Relaxed structures: Mo2CoNi

Superlattices of Mo2CoNi and W2CoNi were built with (001) interfaces. Each has n planes of Mo and then n of W, and n was varied. Each stands free: its atoms and lattice relaxed, so the two kinds of layer share one in-plane lattice. The two pure crystals are given unstrained, in the same structure.

Mo2CoNi (I4/mmm), spin-polarized, relaxed in LDA:
{"group": "I4/mmm", "cell": {"a": 3.668, "c": 7.328}, "sites": [["Co", "2a", 0, 0, 0], ["Mo", "4d", 0, 0.5, 0.25], ["Ni", "2b", 0, 0, 0.5]]}

MoWCoNi (P4/nmm), 1 + 1 superlattice, spin-polarized, relaxed in LDA (doubtful):
{"group": "P4/nmm", "origin": 2, "cell": {"a": 3.688, "c": 7.317}, "sites": [["Co", "2c", 0.25, 0.25, 0.2483], ["Mo", "2b", 0.25, 0.75, 0.5], ["Ni", "2c", 0.25, 0.25, 0.7501], ["W", "2a", 0.25, 0.75, 0]]}

MoWCoNi (P4/nmm), 1 + 1 superlattice, spin-polarized, relaxed in r2SCAN (doubtful):
{"group": "P4/nmm", "origin": 2, "cell": {"a": 3.761, "c": 7.382}, "sites": [["Co", "2c", 0.25, 0.25, 0.2493], ["Mo", "2b", 0.25, 0.75, 0.5], ["Ni", "2c", 0.25, 0.25, 0.7507], ["W", "2a", 0.25, 0.75, 0]]}

MoWCoNi (P4/mmm), 2 + 2 superlattice, spin-polarized, relaxed in LDA (doubtful):
{"group": "P4/mmm", "cell": {"a": 3.689, "c": 14.629}, "sites": [["Co", "1c", 0.5, 0.5, 0], ["Co", "1d", 0.5, 0.5, 0.5], ["Co", "2g", 0, 0, 0.2492], ["Mo", "4i", 0, 0.5, 0.3756], ["Ni", "1a", 0, 0, 0], ["Ni", "1b", 0, 0, 0.5], ["Ni", "2h", 0.5, 0.5, 0.2502], ["W", "4i", 0, 0.5, 0.1255]]}

MoWCoNi (P4/mmm), 2 + 2 superlattice, spin-polarized, relaxed in r2SCAN (doubtful):
{"group": "P4/mmm", "cell": {"a": 3.762, "c": 14.762}, "sites": [["Co", "1c", 0.5, 0.5, 0], ["Co", "1d", 0.5, 0.5, 0.5], ["Co", "2g", 0, 0, 0.2496], ["Mo", "4i", 0, 0.5, 0.3753], ["Ni", "1a", 0, 0, 0], ["Ni", "1b", 0, 0, 0.5], ["Ni", "2h", 0.5, 0.5, 0.2494], ["W", "4i", 0, 0.5, 0.1253]]}

W2CoNi (I4/mmm), spin-polarized, relaxed in LDA:
{"group": "I4/mmm", "cell": {"a": 3.703, "c": 7.315}, "sites": [["Co", "2a", 0, 0, 0], ["Ni", "2b", 0, 0, 0.5], ["W", "4d", 0, 0.5, 0.25]]}

W2CoNi (I4/mmm), spin-polarized, relaxed in r2SCAN (doubtful):
{"group": "I4/mmm", "cell": {"a": 3.775, "c": 7.369}, "sites": [["Co", "2a", 0, 0, 0], ["Ni", "2b", 0, 0, 0.5], ["W", "4d", 0, 0.5, 0.25]]}
